Relaxed structures: ZrO2

The crystal structure of ZrO2 was changed from fluorite to P42/nmc, Pca21, Pbca or P21/c. The composition was held, and the atoms and the lattice relaxed within each structure's symmetry.

ZrO2 (Pbca), relaxed in PBEsol (VASP):
{"group": "Pbca", "cell": {"a": 5.194, "b": 5.296, "c": 10.174}, "sites": [["O", "8c", 0.169, 0.167, 0.4672], ["O", "8c", 0.2484, 0.0891, 0.2244], ["Zr", "8c", 0.0422, 0.6578, 0.8615]]}
